Relaxed structures: Ta3Al2C

In Ta3Al2C, one Al atom in 8 was replaced by Zn or Ga. All runs used one cell of 24 atoms, in which the atoms and the lattice relaxed.

Ta3Al2C (P4132), relaxed in LDA (VASP):
{"group": "P4_132", "cell": {"a": 6.996}, "sites": [["Al", "8c", 0.0694, 0.0694, 0.0694], ["C", "4a", 0.125, 0.625, 0.875], ["Ta", "12d", 0.0453, 0.875, 0.7047]]}

Ta3Al2C (P4132), relaxed in MS1 (VASP):
{"group": "P4_132", "cell": {"a": 7.042}, "sites": [["Al", "8c", 0.0694, 0.0694, 0.0694], ["C", "4a", 0.125, 0.625, 0.875], ["Ta", "12d", 0.045, 0.875, 0.705]]}

Zn substituting for Al in Ta3Al2C (P4132), 1 in 8, relaxed in r2SCAN (VASP):
{"group": "R3", "cell": {"a": 9.979, "c": 12.224}, "sites": [["Al", "3a", 0, 0, 0.6798], ["Al", "9b", 0.0521, 0.595, 0.7728], ["Al", "9b", 0.1185, 0.7391, 0.3095], ["C", "3a", 0, 0, 0.3745], ["C", "9b", 0.0003, 0.2497, 0.8767], ["Ta", "9b", 0.0028, 0.4213, 0.3753], ["Ta", "9b", 0.056, 0.1931, 0.4881], ["Ta", "9b", 0.1636, 0.6677, 0.541], ["Ta", "9b", 0.1943, 0.0571, 0.2621], ["Zn", "3a", 0, 0, 0.0693]]}

Zn substituting for Al in Ta3Al2C (P4132), 1 in 8, relaxed in PBEsol (GPAW):
{"group": "R3", "cell": {"a": 9.94, "c": 12.174}, "sites": [["Al", "3a", 0, 0, 0.6808], ["Al", "9b", 0.0517, 0.5938, 0.7724], ["Al", "9b", 0.1191, 0.7404, 0.3098], ["C", "3a", 0, 0, 0.3746], ["C", "9b", 0.0003, 0.2498, 0.8765], ["Ta", "9b", 0.0024, 0.421, 0.3754], ["Ta", "9b", 0.0562, 0.1932, 0.4881], ["Ta", "9b", 0.1637, 0.6676, 0.5412], ["Ta", "9b", 0.1941, 0.0572, 0.2621], ["Zn", "3a", 0, 0, 0.0682]]}

Zn substituting for Al in Ta3Al2C (P4132), 1 in 8, relaxed in LDA (VASP):
{"group": "R3", "cell": {"a": 9.883, "c": 12.105}, "sites": [["Al", "3a", 0, 0, 0.6808], ["Al", "9b", 0.0519, 0.5938, 0.7724], ["Al", "9b", 0.1191, 0.7405, 0.3098], ["C", "3a", 0, 0, 0.3746], ["C", "9b", 0.0003, 0.2498, 0.8765], ["Ta", "9b", 0.0024, 0.4211, 0.3754], ["Ta", "9b", 0.0561, 0.1932, 0.4881], ["Ta", "9b", 0.1636, 0.6676, 0.5413], ["Ta", "9b", 0.1941, 0.0571, 0.262], ["Zn", "3a", 0, 0, 0.0682]]}

Zn substituting for Al in Ta3Al2C (P4132), 1 in 8, relaxed in MS1 (VASP):
{"group": "R3", "cell": {"a": 9.948, "c": 12.185}, "sites": [["Al", "3a", 0, 0, 0.6808], ["Al", "9b", 0.0519, 0.5939, 0.7724], ["Al", "9b", 0.1191, 0.7404, 0.3097], ["C", "3a", 0, 0, 0.3745], ["C", "9b", 0.0003, 0.2498, 0.8765], ["Ta", "9b", 0.0024, 0.4208, 0.3753], ["Ta", "9b", 0.056, 0.1933, 0.4879], ["Ta", "9b", 0.1639, 0.6677, 0.5412], ["Ta", "9b", 0.1944, 0.0573, 0.2623], ["Zn", "3a", 0, 0, 0.0692]]}

Ga substituting for Al in Ta3Al2C (P4132), 1 in 8, relaxed in r2SCAN (VASP):
{"group": "R3", "cell": {"a": 9.986, "c": 12.212}, "sites": [["Al", "3a", 0, 0, 0.6798], ["Al", "9b", 0.0473, 0.5941, 0.7733], ["Al", "9b", 0.1196, 0.7393, 0.3097], ["C", "3a", 0, 0, 0.3744], ["C", "9b", 0.0003, 0.2496, 0.876], ["Ga", "3a", 0, 0, 0.0697], ["Ta", "9b", 0.0014, 0.4211, 0.3753], ["Ta", "9b", 0.056, 0.193, 0.4884], ["Ta", "9b", 0.1633, 0.6677, 0.5413], ["Ta", "9b", 0.1941, 0.0571, 0.2613]]}

Ga substituting for Al in Ta3Al2C (P4132), 1 in 8, relaxed in PBEsol (GPAW):
{"group": "R3", "cell": {"a": 9.95, "c": 12.167}, "sites": [["Al", "3a", 0, 0, 0.6809], ["Al", "9b", 0.0461, 0.5925, 0.773], ["Al", "9b", 0.1205, 0.7408, 0.3101], ["C", "3a", 0, 0, 0.3746], ["C", "9b", 0.0002, 0.2496, 0.8758], ["Ga", "3a", 0, 0, 0.0685], ["Ta", "9b", 0.0012, 0.4211, 0.3753], ["Ta", "9b", 0.0559, 0.193, 0.4885], ["Ta", "9b", 0.1631, 0.6674, 0.5415], ["Ta", "9b", 0.1938, 0.0569, 0.2613]]}

Ga substituting for Al in Ta3Al2C (P4132), 1 in 8, relaxed in LDA (VASP):
{"group": "R3", "cell": {"a": 9.89, "c": 12.095}, "sites": [["Al", "3a", 0, 0, 0.6809], ["Al", "9b", 0.0468, 0.5926, 0.7728], ["Al", "9b", 0.1204, 0.7408, 0.31], ["C", "3a", 0, 0, 0.3746], ["C", "9b", 0.0001, 0.2496, 0.8757], ["Ga", "3a", 0, 0, 0.0688], ["Ta", "9b", 0.001, 0.4211, 0.3753], ["Ta", "9b", 0.0559, 0.193, 0.4885], ["Ta", "9b", 0.163, 0.6673, 0.5416], ["Ta", "9b", 0.1938, 0.0569, 0.2612]]}

Ga substituting for Al in Ta3Al2C (P4132), 1 in 8, relaxed in MS1 (VASP):
{"group": "R3", "cell": {"a": 9.956, "c": 12.175}, "sites": [["Al", "3a", 0, 0, 0.6809], ["Al", "9b", 0.0467, 0.5927, 0.773], ["Al", "9b", 0.1203, 0.7408, 0.3101], ["C", "3a", 0, 0, 0.3746], ["C", "9b", 0.0002, 0.2497, 0.8758], ["Ga", "3a", 0, 0, 0.0681], ["Ta", "9b", 0.001, 0.4207, 0.3753], ["Ta", "9b", 0.0557, 0.193, 0.4883], ["Ta", "9b", 0.1634, 0.6674, 0.5415], ["Ta", "9b", 0.194, 0.0569, 0.2615]]}
